Trigonal VHfTaS6 from first principles

VHfTaS6 was modelled from VHfTaSe6 (R3; itself made from HfSe2 by substitution) by replacing Se by S.

Method
The geometry is from rev-vdW-DF2 (VASP, 500 eV cutoff) under symmetry constraints. Single-point runs followed with r2SCAN+D3(BJ) (VASP) and v2-sregTM (VASP).

Computing times, on virtual CPUs of a shared Intel Xeon server
Method | k-points | One run
rev-vdW-DF2 (VASP) | 7×7×7 | not given
r2SCAN+D3(BJ) (VASP) | 7×7×7 | not given
v2-sregTM (VASP) | 7×7×7 | not given
PBEsol+DMFT (w2dynamics) | 8×8×8 | 7.2 min on 8 CPUs
One run is the wall time to compute the 9-atom cell from scratch, at fixed geometry with those k-points, plus any analysis of its bands, orbitals and charges, which differs between methods. DMFT's k-points and times are for primitive cells, which can have fewer atoms, and one run covers its bands and all the iterations of its loop.

The formation energy's elemental references include the S8 molecule. v2-sregTM is a simplified and regularised form of Tao and Mo's meta-GGA. The density of states is a broadened average over interpolated bands, and can be 20% or more from the value at the Fermi level itself. The spins were started parallel, and another order may lie lower.

Structure
The crystal is trigonal (R3). Its primitive cell in extended XYZ format, in Å:
9
Lattice="2.9713 1.7155 5.7706 -2.9713 1.7155 5.7706 0 -3.431 5.7706" pbc="T T T"
V 0 0 0.002
S 2.043 0.026 7.239
S -1.971 -0.068 10.073
S -1.044 1.756 7.239
S 0.927 1.741 10.073
S -0.999 -1.782 7.239
S 1.045 -1.673 10.073
Hf 0 0 5.771
Ta 0 0 11.539

Properties
Formation energy (eV/atom): rev-vdW-DF2 gives −1.284
Spin moment per atom (μB): rev-vdW-DF2 gives 0.20, r2SCAN+D3(BJ) gives 0.22, v2-sregTM gives 0.22
Volume per atom (Å³): rev-vdW-DF2 gives 19.61
Density of states at E_F (states/eV per atom): rev-vdW-DF2 gives 0.51, r2SCAN+D3(BJ) gives 0.39, v2-sregTM gives 0.44

It has no band gap in rev-vdW-DF2, and the states at the Fermi level are mainly V d. The hybrid HSE06+D3(BJ) in the program VASP has no result, as it failed a test of convergence. Dynamical mean-field theory (PBEsol+DMFT in w2dynamics; U = 4.9 eV and J = 0.64 eV on V d; a static U of 3 eV on S p) describes the paramagnet at 600 K. Such results depend on U and J, and some true Mott insulators stay metals. The paramagnet is a metal whose quasiparticles are damped, so its mass enhancement is rough. It has a mass enhancement of 3.0 and unscreened d moments of up to 1.7 μB.